Ag12InAu3 (Im-3m)

This crystal was built from Ag3In (Pm-3m) by replacing 75% of the In by Au in an ordered pattern.

VASP relaxed the cell in r2SCAN, with PBE PAW potentials (Ag, In_d, Au), a 450 eV cutoff, Gaussian smearing of 0.1 eV. A copy was also relaxed with PBEsol (VASP) and the machine-learned potential PET-OMat-S.

Computing times, on virtual CPUs of a shared AMD EPYC server
Method | k-points | One run
r2SCAN (VASP) | 5×5×5 | 2.8 min on 2 CPUs
PBEsol (VASP) | 5×5×5 | 3.9 min on 1 CPU
SCAN+rVV10 (VASP) | 5×5×5 | 4.4 min on 2 CPUs
PET-OMat-S | n/a | under 1 s on 1 CPU
One run is the wall time to compute the 16-atom cell from scratch, at fixed geometry with those k-points, plus any analysis of its bands, orbitals and charges, which differs between methods.

The density of states is a broadened average over interpolated bands, and can be 20% or more from the value at the Fermi level itself.

Property | Method and value
Formation energy (eV/atom) | r2SCAN gives −0.058, PBEsol gives −0.053, PET-OMat-S gives −0.062
Volume per atom (Å³) | r2SCAN gives 17.59, PBEsol gives 16.94, PET-OMat-S gives 18.11
Bulk modulus (GPa) | PET-OMat-S gives 97
Density of states within 0.4 eV of E_F (states/eV per atom) | r2SCAN gives 0.25, PBEsol gives 0.26

It has no band gap in r2SCAN.

At 0 K, PET-OMat-S finds no imaginary vibration at the zone centre.

The crystal is cubic (Im-3m). Its primitive cell in POSCAR format:
Ag12InAu3
1.0
4.1285 4.1285 4.1285
-4.1285 4.1285 -4.1285
-4.1285 -4.1285 4.1285
Ag Au In
12 3 1
Direct
0.5 0.2487 0.2513
0.5 0.7513 0.7487
0.9975 0.2487 0.7487
0.0025 0.7513 0.2513
0.2487 0.7513 0
0.2487 0.2487 0.4975
0.7513 0.7513 0.5025
0.7513 0.2487 0
0.2487 0.9975 0.7487
0.2487 0.5 0.2513
0.7513 0.0025 0.2513
0.7513 0.5 0.7487
0 0 0
0 0.5 0.5
0.5 0 0.5
0.5 0.5 0